Relaxed structures: YZnSn

In YZnSn, every Sn atom was replaced by Al, Sb or Pb. Each began in the structure of YZnSn, and the atoms and the lattice relaxed within its symmetry.

YZnSn (P63/mmc), relaxed in r2SCAN:
{"group": "P6_3/mmc", "cell": {"a": 4.453, "c": 16.182}, "sites": [["Sn", "4f", "1/3", "2/3", 0.6144], ["Y", "2a", 0, 0, 0], ["Y", "2b", 0, 0, 0.25], ["Zn", "4f", "1/3", "2/3", 0.1614]]}

YZnSn (P63/mmc), relaxed in PBEsol:
{"group": "P6_3/mmc", "cell": {"a": 4.439, "c": 15.652}, "sites": [["Sn", "4f", "1/3", "2/3", 0.614], ["Y", "2a", 0, 0, 0], ["Y", "2b", 0, 0, 0.25], ["Zn", "4f", "1/3", "2/3", 0.1599]]}

YZnSn (P63/mmc), relaxed in r2SCAN+SOC:
{"group": "P6_3/mmc", "cell": {"a": 4.451, "c": 16.179}, "sites": [["Sn", "4f", "1/3", "2/3", 0.6144], ["Y", "2a", 0, 0, 0], ["Y", "2b", 0, 0, 0.25], ["Zn", "4f", "1/3", "2/3", 0.1613]]}

YZnAl (P63/mmc), unstable to distortion according to a learned potential, relaxed in r2SCAN:
{"group": "P6_3/mmc", "cell": {"a": 4.439, "c": 14.484}, "sites": [["Al", "4f", "1/3", "2/3", 0.6271], ["Y", "2a", 0, 0, 0], ["Y", "2b", 0, 0, 0.25], ["Zn", "4f", "1/3", "2/3", 0.1207]]}

YZnAl (P63/mmc), unstable to distortion according to a learned potential, relaxed in PBEsol:
{"group": "P6_3/mmc", "cell": {"a": 4.422, "c": 14.165}, "sites": [["Al", "4f", "1/3", "2/3", 0.6272], ["Y", "2a", 0, 0, 0], ["Y", "2b", 0, 0, 0.25], ["Zn", "4f", "1/3", "2/3", 0.1205]]}

YZnAl (P63/mmc), unstable to distortion according to a learned potential, relaxed in r2SCAN+SOC:
{"group": "P6_3/mmc", "cell": {"a": 4.438, "c": 14.483}, "sites": [["Al", "4f", "1/3", "2/3", 0.627], ["Y", "2a", 0, 0, 0], ["Y", "2b", 0, 0, 0.25], ["Zn", "4f", "1/3", "2/3", 0.1206]]}

YZnSb (P63/mmc), unstable to distortion according to a learned potential, relaxed in PBEsol:
{"group": "P6_3/mmc", "cell": {"a": 4.513, "c": 15.193}, "sites": [["Sb", "4f", "1/3", "2/3", 0.617], ["Y", "2a", 0, 0, 0], ["Y", "2b", 0, 0, 0.25], ["Zn", "4f", "1/3", "2/3", 0.1562]]}

YZnSb (P63/mmc), unstable to distortion according to a learned potential, relaxed in r2SCAN+SOC:
{"group": "P6_3/mmc", "cell": {"a": 4.534, "c": 15.586}, "sites": [["Sb", "4f", "1/3", "2/3", 0.6172], ["Y", "2a", 0, 0, 0], ["Y", "2b", 0, 0, 0.25], ["Zn", "4f", "1/3", "2/3", 0.1566]]}

YZnPb (P63/mmc), relaxed in PBEsol:
{"group": "P6_3/mmc", "cell": {"a": 4.519, "c": 15.807}, "sites": [["Pb", "4f", "1/3", "2/3", 0.6107], ["Y", "2a", 0, 0, 0], ["Y", "2b", 0, 0, 0.25], ["Zn", "4f", "1/3", "2/3", 0.1649]]}

YZnPb (P63/mmc), relaxed in r2SCAN+SOC:
{"group": "P6_3/mmc", "cell": {"a": 4.519, "c": 16.251}, "sites": [["Pb", "4f", "1/3", "2/3", 0.6112], ["Y", "2a", 0, 0, 0], ["Y", "2b", 0, 0, 0.25], ["Zn", "4f", "1/3", "2/3", 0.1659]]}

YZnAl (P63/mmc), held on the lattice of YZnSn, relaxed in r2SCAN:
{"group": "P6_3/mmc", "cell": {"a": 4.453, "c": 16.182}, "sites": [["Al", "4f", "1/3", "2/3", 0.6259], ["Y", "2a", 0, 0, 0], ["Y", "2b", 0, 0, 0.25], ["Zn", "4f", "1/3", "2/3", 0.1232]]}

YZnAl (P63/mmc), held on the lattice of YZnSn, relaxed in PBEsol:
{"group": "P6_3/mmc", "cell": {"a": 4.439, "c": 15.653}, "sites": [["Al", "4f", "1/3", "2/3", 0.6265], ["Y", "2a", 0, 0, 0], ["Y", "2b", 0, 0, 0.25], ["Zn", "4f", "1/3", "2/3", 0.1224]]}

YZnAl (P63/mmc), held on the lattice of YZnSn, relaxed in r2SCAN+SOC:
{"group": "P6_3/mmc", "cell": {"a": 4.452, "c": 16.178}, "sites": [["Al", "4f", "1/3", "2/3", 0.626], ["Y", "2a", 0, 0, 0], ["Y", "2b", 0, 0, 0.25], ["Zn", "4f", "1/3", "2/3", 0.1232]]}
